Relaxed structures: In3Ga2AlN6

In In3Ga2AlN6, every Al atom was replaced by B, Sc, As or Sb. Each began in the structure of In3Ga2AlN6, and the atoms and the lattice relaxed within its symmetry.

In3Ga2SbN6 (P3m1), held on the lattice of In3Ga2AlN6, relaxed in PBE (VASP):
{"group": "P3m1", "cell": {"a": 3.379, "c": 16.616}, "sites": [["Ga", "1c", "2/3", "1/3", 0.5141], ["Ga", "1c", "2/3", "1/3", 0.8295], ["In", "1a", 0, 0, 0.6712], ["In", "1a", 0, 0, 0.9864], ["In", "1c", "2/3", "1/3", 0.1573], ["N", "1a", 0, 0, 0.1132], ["N", "1a", 0, 0, 0.4856], ["N", "1a", 0, 0, 0.7995], ["N", "1c", "2/3", "1/3", 0.2854], ["N", "1c", "2/3", "1/3", 0.6282], ["N", "1c", "2/3", "1/3", 0.9436], ["Sb", "1a", 0, 0, 0.3461]]}
